Relaxed structures: MgCd2ZnS4

One point defect at a time was put into MgCd2ZnS4: S vacancy (next to 1 Cd and 3 Zn); Zn vacancy. The perfect cell has 32 atoms. Its lattice was held, and the atoms relaxed.

A neutral S vacancy (next to 1 Cd and 3 Zn) in MgCd2ZnS4 (P3m1), 32-atom cell, relaxed in PBEsol (VASP):
31
Lattice="4.0022 -6.932 0 -8.0044 0 0 0 0 -13.1462" pbc="T T T"
Cd -2.037 -5.758 -13.106
S 2.055 -5.796 -10.67
S -3.96 -2.35 -10.67
S 0.037 -2.333 -10.71
S -2.007 -5.775 -10.593
Mg -3.97 -0.02 -9.894
Mg -5.976 -3.483 -9.837
Mg -1.932 -3.451 -9.759
Mg 0.021 -0.069 -9.759
S -3.963 -0.024 -7.462
S -5.959 -3.493 -7.412
S -1.715 -3.387 -7.296
S 0.074 -0.289 -7.296
Cd -2.026 -5.764 -6.647
Cd 2.116 -5.847 -6.6
Cd -3.885 -2.377 -6.6
Cd 0.276 -2.471 -5.7
S -2.01 -5.773 -4.034
S 1.941 -5.756 -4.037
S -4.052 -2.271 -4.037
Zn 1.705 -3.296 -3.6
Zn -3.978 -0.015 -3.267
Zn -4.056 -6.478 -3.22
Zn -2.423 -3.648 -3.22
S 1.944 -3.434 -1.185
S -0.037 -6.912 -0.951
S 3.968 -6.903 -0.985
S -2.044 -3.453 -0.985
Cd 0.016 -2.321 -0.07
Cd 1.962 -5.69 -0.046
Cd -4.098 -2.322 -0.046

A neutral Zn vacancy in MgCd2ZnS4 (P3m1), 32-atom cell, spin-polarized, relaxed in PBEsol (VASP):
{"group": "P3m1", "cell": {"a": 8.004, "c": 13.146}, "sites": [["Cd", "1b", "1/3", "2/3", 0.0023], ["Cd", "1b", "1/3", "2/3", 0.4891], ["Cd", "3d", 0.3154, 0.1577, 0.0037], ["Cd", "3d", 0.3357, 0.1678, 0.4872], ["Mg", "1a", 0, 0, 0.748], ["Mg", "3d", 0.5002, 0.0003, 0.7517], ["S", "1a", 0, 0, 0.0937], ["S", "1a", 0, 0, 0.561], ["S", "1b", "1/3", "2/3", 0.2969], ["S", "1b", "1/3", "2/3", 0.8104], ["S", "3d", 0.0003, 0.5002, 0.5648], ["S", "3d", 0.3314, 0.1657, 0.8111], ["S", "3d", 0.3502, 0.1751, 0.2989], ["S", "3d", 0.5013, 0.0025, 0.0704], ["Zn", "3d", 0.5026, 0.0052, 0.2478]]}
